Relaxed structures: Sn3Si3C4Ge2

One point defect at a time was put into Sn3Si3C4Ge2: Sn vacancy (next to 4 C); Ge-on-Sn antisite (next to 4 C). The perfect cell has 36 atoms. Its lattice was held, and the atoms relaxed.

Sn3Si3C4Ge2 (Cm), relaxed in r2SCAN (VASP):
{"group": "Cm", "cell": {"a": 6.189, "b": 10.702, "c": 6.31, "beta": 108.58}, "sites": [["C", "2a", 0.1334, 0, 0.4776], ["C", "2a", 0.219, 0.5, 0.0244], ["C", "4b", 0.142, 0.1836, 0.9838], ["Ge", "4b", 0.1847, 0.3501, 0.5255], ["Si", "2a", 0.3237, 0.5, 0.347], ["Si", "4b", 0.3049, 0.335, 0.914], ["Sn", "2a", 0.2777, 0, 0.8563], ["Sn", "4b", 0.2665, 0.1557, 0.349]]}

Sn3Si3C4Ge2 (Cm), relaxed in PBEsol (VASP):
{"group": "Cm", "cell": {"a": 6.196, "b": 10.506, "c": 6.336, "beta": 107.87}, "sites": [["C", "2a", 0.1293, 0, 0.4759], ["C", "2a", 0.2242, 0.5, 0.0263], ["C", "4b", 0.1419, 0.1839, 0.9831], ["Ge", "4b", 0.1817, 0.3527, 0.531], ["Si", "2a", 0.3236, 0.5, 0.3418], ["Si", "4b", 0.3079, 0.3351, 0.9182], ["Sn", "2a", 0.2779, 0, 0.8516], ["Sn", "4b", 0.266, 0.1566, 0.3448]]}

A neutral Sn vacancy (next to 4 C) in Sn3Si3C4Ge2 (Cm), 36-atom cell, relaxed in r2SCAN (VASP):
35
Lattice="1.0574 -5.3508 5.9854 1.0574 5.3508 5.9854 -8.2253 0 5.9443" pbc="T T T"
Si -1.821 0 1.834
C -0.212 0 2.533
Sn -6.203 0 5.192
Si -0.058 -3.56 5.479
Si -3.067 -1.809 5.499
Si -3.067 1.809 5.499
Si -0.058 3.56 5.479
C -1.307 -2.252 5.971
C -1.307 2.252 5.971
C -3.854 0 6.11
Sn -7.298 -1.655 8.02
Sn -1.041 -1.644 7.958
Si -3.845 0 8.004
Sn -1.041 1.644 7.958
Sn -7.298 1.655 8.02
Sn -4.137 -3.661 8.059
Sn -4.137 3.661 8.059
C -2.194 0 8.804
Ge 1.166 -1.54 9.141
Ge 1.166 1.54 9.141
Ge -1.883 -3.821 9.153
Ge -5.084 -1.581 9.156
Ge -5.084 1.581 9.156
Ge -1.883 3.821 9.153
Sn -2.097 0 11.095
Si -5.125 -1.692 11.495
Si -5.125 1.692 11.495
C -6.29 -3.333 11.838
C -6.29 3.333 11.838
C -3.198 -1.99 11.853
C 0.175 0 11.947
C -3.198 1.99 11.853
C -5.543 0 12.211
Si -5.688 0 14.011
C -4.108 0 14.936

A neutral Ge-on-Sn antisite (next to 4 C) in Sn3Si3C4Ge2 (Cm), 36-atom cell, relaxed in r2SCAN (VASP):
36
Lattice="1.0574 -5.3508 5.9854 1.0574 5.3508 5.9854 -8.2253 0 5.9443" pbc="T T T"
Si -1.84 0 2.053
C -0.226 0 2.932
Ge -0.19 0 5.025
Sn -6.197 0 5.142
Si -3.071 -1.758 5.431
Si -3.071 1.758 5.431
Si 0.036 -3.56 5.452
Si 0.036 3.56 5.452
C -1.127 -1.89 5.823
C -1.127 1.89 5.823
C -3.853 0 6.088
Sn -1.074 -1.635 8.01
Si -3.843 0 8.026
Sn -1.074 1.635 8.01
Sn -4.201 -3.667 8.053
Sn -7.323 -1.646 8.075
Sn -7.323 1.646 8.075
Sn -4.201 3.667 8.053
C -2.191 0 8.819
Ge -1.964 -3.71 9.086
Ge -5.082 -1.587 9.121
Ge 1.139 -1.579 9.121
Ge -5.082 1.587 9.121
Ge 1.139 1.579 9.121
Ge -1.964 3.71 9.086
Sn -2.057 0 11.094
Si -5.085 -1.734 11.457
Si -5.085 1.734 11.457
C -3.143 -1.972 11.85
C -3.143 1.972 11.85
C -6.251 -3.383 11.866
C -6.251 3.383 11.866
C -5.694 0 12.147
C 0.308 0 12.098
Si -5.797 0 14.032
C -4.173 0 14.869

A neutral Ge-on-Sn antisite (next to 4 C) in Sn3Si3C4Ge2 (Cm), 36-atom cell, relaxed in PBEsol (VASP):
36
Lattice="1.0926 -5.2529 6.0415 1.0926 5.2529 6.0415 -8.2015 0 5.9473" pbc="T T T"
Si -1.893 0 1.961
C -0.315 0 2.859
Ge -0.083 0 4.994
Sn -6.155 0 5.179
Si 0.042 -3.481 5.507
Si -3.025 -1.73 5.483
Si -3.025 1.73 5.483
Si 0.042 3.481 5.507
C -1.113 -1.874 5.847
C -1.113 1.874 5.847
C -3.817 0 6.119
Sn -1.006 -1.602 8.022
Si -3.799 0 8.038
Sn -1.006 1.602 8.022
Sn -4.147 -3.565 8.087
Sn -7.315 -1.613 8.066
Sn -7.315 1.613 8.066
Sn -4.147 3.565 8.087
C -2.17 0 8.874
Ge -1.926 -3.641 9.182
Ge -5.109 -1.504 9.225
Ge 1.178 -1.494 9.226
Ge -5.109 1.504 9.225
Ge 1.178 1.494 9.226
Ge -1.926 3.641 9.182
Sn -2.004 0 11.161
Si -5.006 -1.691 11.58
Si -5.006 1.691 11.58
C -6.197 -3.311 11.925
C -3.072 -1.955 11.933
C -3.072 1.955 11.933
C -6.197 3.311 11.925
C 0.321 0 12.145
C -5.46 0 12.309
Si -5.62 0 14.129
C -4.04 0 15.039
